Relaxed structures: Cs2V5O13

One point defect at a time was put into Cs2V5O13: O vacancy (site 4 of 4); Ne interstitial. The perfect cell has 40 atoms. Its lattice was held, and the atoms relaxed.

A neutral O vacancy (site 4 of 4) in Cs2V5O13 (I4mm), 40-atom cell, spin-polarized, relaxed in r2SCAN:
39
Lattice="7.8022 0 0 0 7.8022 0 0 0 11.7355" pbc="T T T"
Cs 4.065 0 0.08
V 0.043 0 1.27
O 1.393 1.321 1.701
O 1.393 6.481 1.701
O 6.552 1.321 1.817
O 6.552 6.482 1.817
O 1.883 3.901 2.699
O 3.952 1.806 2.789
O 6.024 3.901 2.768
O 3.952 5.996 2.789
V 2.204 2.161 2.936
V 2.204 5.642 2.936
V 5.688 2.167 3.006
V 5.688 5.635 3.006
O 1.668 1.677 4.366
O 1.668 6.125 4.366
O 6.163 1.705 4.465
O 6.163 6.097 4.465
O 3.793 3.901 5.559
Cs 3.956 0 5.76
Cs 0.035 3.901 5.921
V 3.826 3.901 7.149
O 2.56 2.474 7.621
O 5.174 2.589 7.618
O 5.174 5.214 7.618
O 2.56 5.328 7.621
O 7.731 1.78 8.474
O 7.731 6.022 8.474
O 5.411 0 8.718
V 1.668 1.507 8.708
V 1.668 6.295 8.708
V 5.977 1.695 8.815
V 5.977 6.107 8.815
O 2.155 1.747 10.212
O 2.155 6.055 10.212
O 5.651 2.294 10.265
O 5.651 5.508 10.265
O 7.716 0 11.425
Cs 0.128 3.901 11.699

A neutral O vacancy (site 4 of 4) in Cs2V5O13 (I4mm), 40-atom cell, spin-polarized, relaxed in PBEsol:
39
Lattice="7.7846 0 0 0 7.7846 0 0 0 11.6704" pbc="T T T"
Cs 4.053 0 0.064
V 0.034 0 1.285
O 1.357 1.302 1.701
O 1.357 6.483 1.701
O 6.54 1.298 1.803
O 6.54 6.487 1.803
O 1.866 3.892 2.666
O 6.002 3.892 2.719
O 3.933 1.792 2.751
O 3.933 5.992 2.751
V 2.194 2.158 2.923
V 2.194 5.626 2.923
V 5.662 2.165 2.983
V 5.662 5.619 2.983
O 1.676 1.689 4.369
O 1.676 6.096 4.369
O 6.13 1.72 4.455
O 6.13 6.064 4.455
O 3.779 3.892 5.536
Cs 3.945 0 5.721
Cs 0.043 3.892 5.882
V 3.825 3.892 7.127
O 2.584 2.488 7.593
O 5.162 2.6 7.571
O 5.162 5.185 7.571
O 2.584 5.296 7.593
O 7.727 1.773 8.395
O 7.727 6.012 8.395
O 5.404 0 8.649
V 1.672 1.503 8.658
V 1.672 6.282 8.658
V 5.978 1.688 8.755
V 5.978 6.097 8.755
O 2.135 1.734 10.174
O 5.667 2.277 10.218
O 5.667 5.508 10.218
O 2.135 6.051 10.174
O 7.706 0 11.372
Cs 0.113 3.892 11.649

A neutral Ne interstitial in Cs2V5O13 (I4mm), 40-atom cell, spin-polarized, relaxed in r2SCAN:
{"group": "P4mm", "cell": {"a": 7.802, "c": 11.736}, "sites": [["Cs", "2c", 0, 0.5, 0.0002], ["Cs", "2c", 0, 0.5, 0.5009], ["Ne", "1a", 0, 0, 0.5316], ["O", "1a", 0, 0, 0.9697], ["O", "1b", 0.5, 0.5, 0.4712], ["O", "4d", 0.1691, 0.1691, 0.1476], ["O", "4d", 0.2153, 0.2153, 0.3742], ["O", "4d", 0.286, 0.286, 0.8755], ["O", "4d", 0.3307, 0.3307, 0.6488], ["O", "4e", 0, 0.2672, 0.7349], ["O", "4f", 0.2332, 0.5, 0.2324], ["V", "1a", 0, 0, 0.1054], ["V", "1b", 0.5, 0.5, 0.6068], ["V", "4d", 0.223, 0.223, 0.7525], ["V", "4d", 0.2772, 0.2772, 0.2508]]}

A neutral Ne interstitial in Cs2V5O13 (I4mm), 40-atom cell, spin-polarized, relaxed in PBEsol:
{"group": "P4mm", "cell": {"a": 7.785, "c": 11.67}, "sites": [["Cs", "2c", 0, 0.5, 0.5008], ["Cs", "2c", 0, 0.5, 0.9999], ["Ne", "1a", 0, 0, 0.5283], ["O", "1a", 0, 0, 0.9699], ["O", "1b", 0.5, 0.5, 0.4729], ["O", "4d", 0.1666, 0.1666, 0.1474], ["O", "4d", 0.2182, 0.2182, 0.3755], ["O", "4d", 0.2841, 0.2841, 0.8779], ["O", "4d", 0.3329, 0.3329, 0.6497], ["O", "4e", 0, 0.2682, 0.7339], ["O", "4f", 0.2326, 0.5, 0.2291], ["V", "1a", 0, 0, 0.1065], ["V", "1b", 0.5, 0.5, 0.6094], ["V", "4d", 0.2227, 0.2227, 0.7531], ["V", "4d", 0.2778, 0.2778, 0.2497]]}
